Relaxed structures: HfZrNbN3

Biaxial strain was applied to HfZrNbN3 in the (001) plane. Positive strain is tensile. The atoms and the rest of the lattice relaxed, so that the only stress is the imposed one.

HfZrNbN3 (I4mm), unstable to distortion according to a learned potential, relaxed in PBE (VASP):
{"group": "I4mm", "cell": {"a": 3.192, "c": 13.623}, "sites": [["Hf", "2a", 0, 0, 0.8294], ["N", "2a", 0, 0, 0.3337], ["N", "2a", 0, 0, 0.6712], ["N", "2a", 0, 0, 0.9943], ["Nb", "2a", 0, 0, 0.1628], ["Zr", "2a", 0, 0, 0.5086]]}

HfZrNbN3 (I4mm), unstable to distortion according to a learned potential, relaxed in r2SCAN (VASP):
{"group": "I4mm", "cell": {"a": 3.187, "c": 13.668}, "sites": [["Hf", "2a", 0, 0, 0.8299], ["N", "2a", 0, 0, 0.3341], ["N", "2a", 0, 0, 0.6733], ["N", "2a", 0, 0, 0.9919], ["Nb", "2a", 0, 0, 0.1609], ["Zr", "2a", 0, 0, 0.5098]]}

HfZrNbN3 (I4mm), -0.8% biaxial strain in the (001) plane, relaxed in PBE (VASP):
{"group": "I4mm", "cell": {"a": 3.167, "c": 13.674}, "sites": [["Hf", "2a", 0, 0, 0.8293], ["N", "2a", 0, 0, 0.3337], ["N", "2a", 0, 0, 0.6715], ["N", "2a", 0, 0, 0.9938], ["Nb", "2a", 0, 0, 0.1625], ["Zr", "2a", 0, 0, 0.5092]]}

HfZrNbN3 (I4mm), +0.8% biaxial strain in the (001) plane, relaxed in PBE (VASP):
{"group": "I4mm", "cell": {"a": 3.218, "c": 13.574}, "sites": [["Hf", "2a", 0, 0, 0.8297], ["N", "2a", 0, 0, 0.3336], ["N", "2a", 0, 0, 0.671], ["N", "2a", 0, 0, 0.9946], ["Nb", "2a", 0, 0, 0.163], ["Zr", "2a", 0, 0, 0.5081]]}

HfZrNbN3 (I4mm), +1.6% biaxial strain in the (001) plane, relaxed in PBE (VASP):
{"group": "I4mm", "cell": {"a": 3.244, "c": 13.528}, "sites": [["Hf", "2a", 0, 0, 0.8299], ["N", "2a", 0, 0, 0.3335], ["N", "2a", 0, 0, 0.6708], ["N", "2a", 0, 0, 0.995], ["Nb", "2a", 0, 0, 0.1632], ["Zr", "2a", 0, 0, 0.5075]]}

HfZrNbN3 (I4mm), +1.6% biaxial strain in the (001) plane, relaxed in r2SCAN (VASP):
{"group": "I4mm", "cell": {"a": 3.238, "c": 13.569}, "sites": [["Hf", "2a", 0, 0, 0.8301], ["N", "2a", 0, 0, 0.3342], ["N", "2a", 0, 0, 0.6726], ["N", "2a", 0, 0, 0.9926], ["Nb", "2a", 0, 0, 0.1616], ["Zr", "2a", 0, 0, 0.5088]]}

HfZrNbN3 (I4mm), +1.6% biaxial strain in the (001) plane, other dimensions held, relaxed in PBE (VASP):
{"group": "I4mm", "cell": {"a": 3.244, "c": 13.623}, "sites": [["Hf", "2a", 0, 0, 0.8296], ["N", "2a", 0, 0, 0.3335], ["N", "2a", 0, 0, 0.671], ["N", "2a", 0, 0, 0.9947], ["Nb", "2a", 0, 0, 0.163], ["Zr", "2a", 0, 0, 0.5082]]}
